Relaxed structures: YLuCl6

One point defect at a time was put into YLuCl6: Cl vacancy (next to 8 Cl, 2 Lu and 1 Y); Y interstitial; O interstitial. The perfect cell has 24 atoms. Its lattice was held, and the atoms relaxed.

YLuCl6 (P-6), relaxed in r2SCAN (VASP):
{"group": "P-6", "cell": {"a": 7.87, "c": 3.737}, "sites": [["Cl", "3j", 0.4082, 0.2985, 0], ["Cl", "3k", 0.1068, 0.4013, 0.5], ["Lu", "1f", "2/3", "1/3", 0.5], ["Y", "1c", "1/3", "2/3", 0]]}

A neutral Cl vacancy (next to 8 Cl, 2 Lu and 1 Y) in YLuCl6 (P-6), 24-atom cell, spin-polarized, relaxed in r2SCAN (VASP):
23
Lattice="-7.8704 -3.7369 0.0163 3.9493 -3.7369 6.8078 -3.9211 3.7369 6.8241" pbc="T T T"
Cl -2.053 0.04 2.171
Lu -3.887 -1.925 2.471
Cl 0.726 -1.645 2.836
Cl -6.961 -2.033 2.986
Cl -4.682 0.066 4.137
Y -7.749 0.008 4.587
Y -0.298 -0.012 4.717
Cl -2.154 -2.05 4.814
Cl -9.813 -1.69 4.934
Cl 1.047 -1.928 6.08
Cl -6.625 -1.935 6.198
Cl -1.206 0.034 7.476
Cl -8.875 0.049 7.629
Cl -1.163 -3.893 7.659
Cl -5.9 -3.921 8.787
Cl -5.751 0.12 8.763
Lu -0.09 -1.897 8.999
Lu -7.567 -1.84 8.951
Cl -3.142 -1.941 9.433
Cl -0.743 0.093 10.677
Y -3.921 0.012 11.137
Cl -5.855 -1.864 11.445
Cl -2.708 -1.743 12.772

A neutral Cl vacancy (next to 8 Cl, 2 Lu and 1 Y) in YLuCl6 (P-6), 24-atom cell, spin-polarized, relaxed in PBEsol (VASP) (doubtful: it relaxed to a cell whose proportions differ from the given one's by over 8%):
23
Lattice="-7.402 -3.8496 0.0153 3.7142 -3.8496 6.4026 -3.6877 3.8496 6.4179" pbc="T T T"
Cl -1.802 0.019 1.955
Lu -3.666 -1.929 2.113
Cl -6.502 -2.044 2.64
Cl 0.865 -1.805 2.596
Cl -4.453 0.025 3.869
Y -7.384 -0.01 4.29
Y -0.148 -0.015 4.342
Cl -2.039 -2.023 4.481
Cl -1.935 1.973 4.529
Cl -6.213 -1.984 5.842
Cl 1.139 -1.902 5.81
Cl -6.264 1.952 5.813
Cl -1.119 -3.853 7.025
Cl -8.464 -0.002 7.046
Cl -1.148 0 7.023
Cl -5.45 0.039 8.309
Cl -5.456 -3.907 8.35
Lu -7.297 -1.921 8.504
Lu 0.004 -1.927 8.53
Cl -2.936 -1.934 8.92
Cl -0.74 0.005 10.232
Y -3.694 0.018 10.655
Cl -5.662 -1.872 10.863

A neutral Y interstitial in YLuCl6 (P-6), 24-atom cell, spin-polarized, relaxed in r2SCAN (VASP):
{"group": "R3", "cell": {"a": 13.632, "c": 11.211}, "sites": [["Cl", "9b", 0.0576, 0.8437, 0.1717], ["Cl", "9b", 0.0675, 0.8266, 0.5037], ["Cl", "9b", 0.0725, 0.8372, 0.8245], ["Cl", "9b", 0.1546, 0.4271, 0.322], ["Cl", "9b", 0.1585, 0.4217, 0.0092], ["Cl", "9b", 0.1736, 0.4463, 0.6668], ["Lu", "9b", 0.005, 0.324, 0.8324], ["Y", "3a", 0, 0, 0.0883], ["Y", "9b", 0.0085, 0.6749, 0]]}

A neutral Y interstitial in YLuCl6 (P-6), 24-atom cell, spin-polarized, relaxed in PBEsol (VASP) (doubtful: it relaxed to a cell whose proportions differ from the given one's by over 8%):
{"group": "R3", "cell": {"a": 12.821, "c": 11.549}, "sites": [["Cl", "9b", 0.0662, 0.2344, 0.3446], ["Cl", "9b", 0.07, 0.2278, 0.996], ["Cl", "9b", 0.074, 0.2436, 0.6603], ["Cl", "9b", 0.1661, 0.7387, 0.1664], ["Cl", "9b", 0.1818, 0.7287, 0.4885], ["Cl", "9b", 0.1818, 0.7374, 0.8405], ["Lu", "9b", 0.004, 0.3239, 0.1683], ["Y", "3a", 0, 0, 0.9319], ["Y", "9b", 0.015, 0.6739, 0.6651]]}

A neutral O interstitial in YLuCl6 (P-6), 24-atom cell, relaxed in r2SCAN (VASP):
25
Lattice="-7.8704 -3.7369 0.0163 3.9493 -3.7369 6.8078 -3.9211 3.7369 6.8241" pbc="T T T"
Cl -2.072 -0.178 1.882
Lu -4.114 -1.839 2.218
Cl -6.984 -1.934 2.615
Cl 0.959 -1.83 2.899
Cl -4.698 0.116 3.937
Cl -4.637 -3.532 4.345
Cl -9.695 -1.988 4.478
Y -0.119 -3.648 4.623
Y -7.55 -3.66 4.722
Cl -1.763 -1.606 4.929
Cl -6.712 -1.541 6.04
Cl 1.351 -1.913 6.216
Cl -9.731 -0.251 7.012
Cl -1.209 -3.6 7.499
Cl -0.916 0.157 7.641
O -8.643 -0.104 8.256
Cl -5.785 -3.585 8.82
Lu 0.266 -1.854 8.998
Cl -5.954 0.174 9.049
Lu -7.803 -1.778 9.456
Cl -3.23 -1.64 9.549
Cl -0.573 -0.147 10.919
Y -3.974 -3.669 11.079
Cl -5.996 -1.797 11.572
Cl -3.008 -1.949 12.914

A neutral O interstitial in YLuCl6 (P-6), 24-atom cell, relaxed in PBEsol (VASP) (doubtful: it relaxed to a cell whose proportions differ from the given one's by over 8%):
25
Lattice="-7.402 -3.8496 0.0153 3.7142 -3.8496 6.4026 -3.6877 3.8496 6.4179" pbc="T T T"
Cl -1.802 -0.054 1.855
Lu -3.672 -1.891 2.264
Cl -6.564 -1.97 2.475
Cl 0.918 -1.815 2.594
Cl -4.475 0.078 3.866
Cl -4.384 -3.703 4.175
Y 0.047 -3.794 4.281
Cl -1.901 1.877 4.272
Y -7.267 -3.778 4.383
Cl -1.812 -1.803 4.557
Cl -6.416 1.832 5.809
Cl 1.211 -1.917 5.881
Cl -6.351 -1.682 5.857
Cl -9.104 -0.173 6.496
Cl -1.097 -3.835 7.024
Cl -1.021 0.121 7.056
O -8.101 0.063 7.788
Cl -5.463 -3.756 8.286
Cl -5.383 0.148 8.431
Lu 0.064 -1.908 8.486
Lu -7.335 -1.79 8.718
Cl -2.879 -1.819 8.853
Cl -0.697 -0.021 10.323
Y -3.701 -3.802 10.486
Cl -5.611 -1.819 10.814
